Relaxed structures: LaAu2Si2

In strained LaAu2Si2, one Si atom in 10 was replaced by In or Sb. All runs used one cell of 25 atoms, in which the atoms and the lattice normal to the strained plane relaxed.

LaAu2Si2 (I4/mmm), under -1% of biaxial strain in the (001) plane, relaxed in PBEsol (VASP):
{"group": "I4/mmm", "cell": {"a": 4.275, "c": 10.307}, "sites": [["Au", "4d", 0, 0.5, 0.25], ["La", "2a", 0, 0, 0], ["Si", "4e", 0, 0, 0.3854]]}

In substituting for Si in LaAu2Si2 (I4/mmm), under -1% of biaxial strain in the (001) plane, 1 in 10, relaxed in PBEsol (VASP):
{"group": "I4", "cell": {"a": 9.56, "c": 10.465}, "sites": [["Au", "4b", 0, 0.5, 0.3521], ["Au", "8c", 0.0992, 0.2011, 0.3549], ["Au", "8c", 0.1069, 0.2143, 0.839], ["In", "2a", 0, 0, 0.9793], ["La", "2a", 0, 0, 0.6038], ["La", "8c", 0.0996, 0.6977, 0.0996], ["Si", "2a", 0, 0, 0.2252], ["Si", "8c", 0.1, 0.7001, 0.4889], ["Si", "8c", 0.1013, 0.6986, 0.7144]]}

Sb substituting for Si in LaAu2Si2 (I4/mmm), under -1% of biaxial strain in the (001) plane, 1 in 10, relaxed in PBEsol (VASP):
{"group": "I4", "cell": {"a": 9.56, "c": 10.493}, "sites": [["Au", "4b", 0, 0.5, 0.3532], ["Au", "8c", 0.1008, 0.2038, 0.3552], ["Au", "8c", 0.1073, 0.2145, 0.8353], ["La", "2a", 0, 0, 0.6008], ["La", "8c", 0.0992, 0.6987, 0.1002], ["Sb", "2a", 0, 0, 0.9873], ["Si", "2a", 0, 0, 0.2363], ["Si", "8c", 0.0986, 0.7003, 0.4885], ["Si", "8c", 0.101, 0.6971, 0.7131]]}
